Relaxed structures: Cu2HfSSe2

One point defect at a time was put into Cu2HfSSe2: S-on-Se antisite (6-fold site); Se vacancy (4-fold site); Xe interstitial. The perfect cell has 24 atoms. Its lattice was held, and the atoms relaxed.

Cu2HfSSe2 (P-1), relaxed in HSE06:
{"group": "P-1", "cell": {"a": 3.839, "b": 6.864, "c": 9.627, "alpha": 84.65, "beta": 78.5, "gamma": 90.0}, "sites": [["Cu", "2i", 0.0394, 0.1687, 0.921], ["Cu", "2i", 0.2933, 0.5533, 0.4136], ["Hf", "2i", 0.3546, 0.9494, 0.2908], ["S", "2i", 0.0877, 0.8635, 0.8244], ["Se", "2i", 0.2451, 0.2136, 0.5095], ["Se", "2i", 0.4198, 0.6403, 0.1605]]}

A neutral S-on-Se antisite (6-fold site) in Cu2HfSSe2 (P-1), 24-atom cell, relaxed in HSE06:
24
Lattice="0 7.6772 0 0.6609 3.8386 -6.8317 -9.4341 1.9193 -0.0116" pbc="T T T"
Hf -6.04 7.695 -6.477
Hf -6.039 11.498 -6.478
S -1.105 3.848 -5.893
S -1.111 7.669 -5.897
Cu -8.129 5.758 -5.665
Cu -8.15 9.596 -5.685
Se -4.278 5.757 -5.365
S -4.336 9.596 -5.416
Se -7.486 7.689 -4.371
Se -7.483 11.504 -4.372
Cu -5.155 3.797 -3.786
Cu -5.156 7.717 -3.786
Cu -3.483 9.596 -3.288
Cu -3.633 5.757 -3.04
Se -1.251 1.916 -2.456
Se -1.31 5.762 -2.419
Se -4.492 3.823 -1.47
Se -4.493 7.694 -1.47
Cu -0.649 3.846 -1.136
Cu -0.634 7.671 -1.125
S -7.689 5.758 -0.931
S -7.68 9.596 -0.904
Hf -2.729 1.917 -0.376
Hf -2.767 5.761 -0.313

A neutral S-on-Se antisite (6-fold site) in Cu2HfSSe2 (P-1), 24-atom cell, relaxed in PBEsol:
24
Lattice="0 7.5633 0 0.6818 3.7816 -6.6448 -9.3025 1.8908 0.0298" pbc="T T T"
Hf -5.956 7.582 -6.316
Hf -5.955 11.326 -6.316
S -1.003 3.789 -5.64
S -1.011 7.558 -5.643
Cu -7.953 5.672 -5.491
Cu -7.973 9.454 -5.507
Se -4.18 5.672 -5.201
S -4.237 9.453 -5.218
Se -7.363 7.572 -4.166
Se -7.359 11.336 -4.167
Cu -4.998 3.729 -3.756
Cu -5 7.614 -3.756
Cu -3.498 9.453 -3.044
Cu -3.631 5.673 -2.871
Se -1.208 1.888 -2.435
Se -1.284 5.676 -2.398
Se -4.436 3.759 -1.422
Se -4.436 7.588 -1.422
Cu -0.675 3.792 -1.084
Cu -0.662 7.554 -1.075
S -7.639 5.673 -0.959
S -7.629 9.452 -0.932
Hf -2.655 1.888 -0.314
Hf -2.708 5.676 -0.249

A neutral S-on-Se antisite (6-fold site) in Cu2HfSSe2 (P-1), 24-atom cell, relaxed in r2SCAN:
24
Lattice="0 7.6458 0 0.7009 3.8229 -6.7584 -9.3965 1.9114 0.0474" pbc="T T T"
Hf -5.987 7.663 -6.394
Hf -5.985 11.452 -6.395
S -1.02 3.831 -5.782
S -1.026 7.639 -5.786
Cu -8.035 5.734 -5.564
Cu -8.053 9.557 -5.581
Se -4.211 5.734 -5.268
S -4.269 9.557 -5.304
Se -7.415 7.656 -4.259
Se -7.412 11.459 -4.26
Cu -5.058 3.776 -3.773
Cu -5.061 7.691 -3.773
Cu -3.506 9.556 -3.153
Cu -3.645 5.734 -2.937
Se -1.24 1.909 -2.436
Se -1.303 5.738 -2.398
Se -4.48 3.804 -1.44
Se -4.48 7.666 -1.441
Cu -0.668 3.83 -1.104
Cu -0.655 7.64 -1.095
S -7.697 5.735 -0.91
S -7.689 9.556 -0.884
Hf -2.704 1.909 -0.329
Hf -2.746 5.737 -0.265

A neutral Se vacancy (4-fold site) in Cu2HfSSe2 (P-1), 24-atom cell, relaxed in HSE06:
23
Lattice="0 7.6772 0 0.6609 3.8386 -6.8317 -9.4341 1.9193 -0.0116" pbc="T T T"
Hf -6.12 7.711 -6.519
Hf -6.142 11.486 -6.525
S -1.183 3.856 -5.94
S -1.199 7.665 -5.938
Cu -8.198 5.773 -5.701
Cu -8.237 9.583 -5.712
Se -4.403 5.753 -5.366
Se -4.375 9.609 -5.381
Se -7.544 7.687 -4.399
Se -7.589 11.509 -4.408
Cu -5.226 3.665 -3.807
Cu -5.184 7.858 -3.812
Cu -3.751 5.752 -3.061
Cu -1.476 1.902 -2.601
Se -1.385 5.761 -2.471
Se -4.557 3.814 -1.507
Se -4.563 7.704 -1.504
Cu -0.755 3.777 -1.182
Cu -0.718 7.722 -1.166
S -7.81 5.75 -0.982
S -7.771 9.608 -0.953
Hf -2.869 5.765 -0.378
Hf -2.951 1.916 -0.291

A neutral Se vacancy (4-fold site) in Cu2HfSSe2 (P-1), 24-atom cell, relaxed in PBEsol:
23
Lattice="0 7.5633 0 0.6818 3.7816 -6.6448 -9.3025 1.8908 0.0298" pbc="T T T"
Hf -6.028 7.592 -6.337
Hf -6.061 11.32 -6.34
S -1.109 3.805 -5.689
S -1.123 7.541 -5.69
Cu -8.048 5.688 -5.523
Cu -8.078 9.439 -5.529
Se -4.284 5.664 -5.212
Se -4.291 9.47 -5.17
Se -7.445 7.567 -4.19
Se -7.513 11.342 -4.192
Cu -5.07 7.655 -3.757
Cu -5.132 3.697 -3.749
Cu -3.756 5.665 -2.891
Cu -1.197 1.881 -2.467
Se -1.379 5.676 -2.469
Se -4.514 3.739 -1.464
Se -4.524 7.603 -1.459
Cu -0.771 3.814 -1.105
Cu -0.746 7.522 -1.094
S -7.749 5.662 -0.992
S -7.722 9.467 -0.969
Hf -2.833 1.883 -0.348
Hf -2.832 5.679 -0.303

A neutral Se vacancy (4-fold site) in Cu2HfSSe2 (P-1), 24-atom cell, relaxed in r2SCAN:
23
Lattice="0 7.6458 0 0.7009 3.8229 -6.7584 -9.3965 1.9114 0.0474" pbc="T T T"
Hf -6.062 7.675 -6.423
Hf -6.088 11.443 -6.426
S -1.117 3.843 -5.832
S -1.129 7.629 -5.832
Cu -8.123 5.748 -5.6
Cu -8.151 9.544 -5.607
Se -4.321 5.729 -5.281
Se -4.315 9.569 -5.249
Se -7.494 7.65 -4.288
Se -7.548 11.465 -4.29
Cu -5.17 3.714 -3.785
Cu -5.121 7.76 -3.79
Cu -3.768 5.728 -2.96
Cu -1.312 1.9 -2.486
Se -1.392 5.738 -2.46
Se -4.554 3.791 -1.483
Se -4.561 7.678 -1.479
Cu -0.768 3.819 -1.136
Cu -0.741 7.637 -1.124
S -7.81 5.726 -0.95
S -7.783 9.568 -0.926
Hf -2.897 1.907 -0.324
Hf -2.869 5.741 -0.322

A neutral Xe interstitial in Cu2HfSSe2 (P-1), 24-atom cell, relaxed in HSE06:
25
Lattice="0 7.6772 0 0.6609 3.8386 -6.8317 -9.4341 1.9193 -0.0116" pbc="T T T"
Hf -6.098 7.788 -6.504
Hf -5.822 11.579 -6.528
Cu -8.471 6.341 -6.276
S -1.177 3.767 -5.962
Cu -8.673 8.649 -5.958
S -1.132 7.866 -5.808
Se -4.113 9.664 -5.42
Se -4.264 5.894 -5.319
Se -7.097 11.02 -4.245
Se -7.141 8.728 -4.103
Cu -4.865 3.907 -3.863
Cu -4.949 7.828 -3.896
Xe -8.109 5.986 -3.714
Cu -3.719 5.868 -2.987
Cu -3.525 9.696 -2.988
Se -1.384 5.735 -2.631
Se -1.237 2.032 -2.453
Se -4.502 3.865 -1.454
Cu -0.785 7.622 -1.462
Se -4.427 7.775 -1.499
Cu -0.686 4.026 -1.147
S -7.566 9.559 -0.886
S -7.756 5.928 -0.685
Hf -2.767 5.765 -0.423
Hf -2.515 2.009 -0.236

A neutral Xe interstitial in Cu2HfSSe2 (P-1), 24-atom cell, relaxed in PBEsol:
25
Lattice="0 7.5633 0 0.6818 3.7816 -6.6448 -9.3025 1.8908 0.0298" pbc="T T T"
Hf -5.798 11.474 -6.355
Hf -5.966 7.696 -6.344
Cu -8.161 6.09 -5.942
Cu -8.558 8.396 -5.762
S -1.059 3.712 -5.713
S -1.075 7.728 -5.576
Se -4.037 9.559 -5.273
Se -4.157 5.814 -5.197
Se -7.007 10.873 -4.088
Se -7.008 8.569 -3.952
Cu -4.775 3.875 -3.802
Cu -4.815 7.718 -3.837
Xe -7.904 5.895 -3.461
Cu -3.639 5.79 -2.883
Cu -3.52 9.563 -2.857
Se -1.305 5.688 -2.6
Se -1.22 1.984 -2.45
Se -4.384 7.663 -1.453
Se -4.439 3.833 -1.423
Cu -0.741 7.534 -1.327
Cu -0.75 3.938 -1.112
S -7.524 9.477 -0.982
S -7.791 5.861 -0.567
Hf -2.689 5.702 -0.379
Hf -2.504 1.962 -0.217

A neutral Xe interstitial in Cu2HfSSe2 (P-1), 24-atom cell, relaxed in r2SCAN:
25
Lattice="0 7.6458 0 0.7009 3.8229 -6.7584 -9.3965 1.9114 0.0474" pbc="T T T"
Hf -6.044 7.743 -6.41
Hf -5.764 11.54 -6.431
Cu -8.403 6.33 -6.152
S -1.122 3.752 -5.864
Cu -8.585 8.608 -5.845
S -1.051 7.849 -5.691
Se -4.037 9.628 -5.321
Se -4.188 5.87 -5.245
Se -7.011 10.98 -4.134
Se -7.065 8.679 -3.99
Cu -4.873 7.795 -3.872
Cu -4.773 3.892 -3.83
Xe -8.032 5.952 -3.608
Cu -3.706 5.847 -2.913
Cu -3.535 9.646 -2.885
Se -1.362 5.718 -2.619
Se -1.235 2.017 -2.444
Se -4.426 7.737 -1.475
Se -4.488 3.853 -1.423
Cu -0.79 7.59 -1.435
Cu -0.703 4.008 -1.128
S -7.594 9.514 -0.859
S -7.773 5.908 -0.606
Hf -2.746 5.738 -0.389
Hf -2.485 2.013 -0.197
